Relaxed structures: Li16Sb2N8O

Hydrostatic pressure was applied to Li16Sb2N8O. The atoms and the lattice relaxed at each pressure.

Li16Sb2N8O (R-3), at 3 GPa, relaxed in PBE (VASP):
{"group": "R-3", "cell": {"a": 5.943, "c": 25.26}, "sites": [["Li", "6c", 0, 0, 0.0781], ["Li", "6c", 0, 0, 0.4173], ["Li", "18f", 0.006, 0.3659, 0.3094], ["Li", "18f", 0.0216, 0.3864, 0.8086], ["N", "6c", 0, 0, 0.3295], ["N", "18f", 0.0011, 0.3228, 0.2239], ["O", "3a", 0, 0, 0], ["Sb", "6c", 0, 0, 0.2496]]}

Li16Sb2N8O (R-3), at 6 GPa, relaxed in PBE (VASP):
{"group": "R-3", "cell": {"a": 5.884, "c": 24.98}, "sites": [["Li", "6c", 0, 0, 0.0787], ["Li", "6c", 0, 0, 0.4169], ["Li", "18f", 0.005, 0.3661, 0.3093], ["Li", "18f", 0.0198, 0.3841, 0.8086], ["N", "6c", 0, 0, 0.3301], ["N", "18f", 0.0011, 0.3244, 0.2238], ["O", "3a", 0, 0, 0], ["Sb", "6c", 0, 0, 0.2497]]}

Li16Sb2N8O (R-3), at 9 GPa, relaxed in PBE (VASP):
{"group": "R-3", "cell": {"a": 5.831, "c": 24.74}, "sites": [["Li", "6c", 0, 0, 0.0791], ["Li", "6c", 0, 0, 0.4167], ["Li", "18f", 0.0042, 0.6379, 0.3092], ["Li", "18f", 0.0182, 0.6361, 0.8086], ["N", "6c", 0, 0, 0.3307], ["N", "18f", 0.001, 0.6751, 0.2237], ["O", "3a", 0, 0, 0], ["Sb", "6c", 0, 0, 0.2498]]}
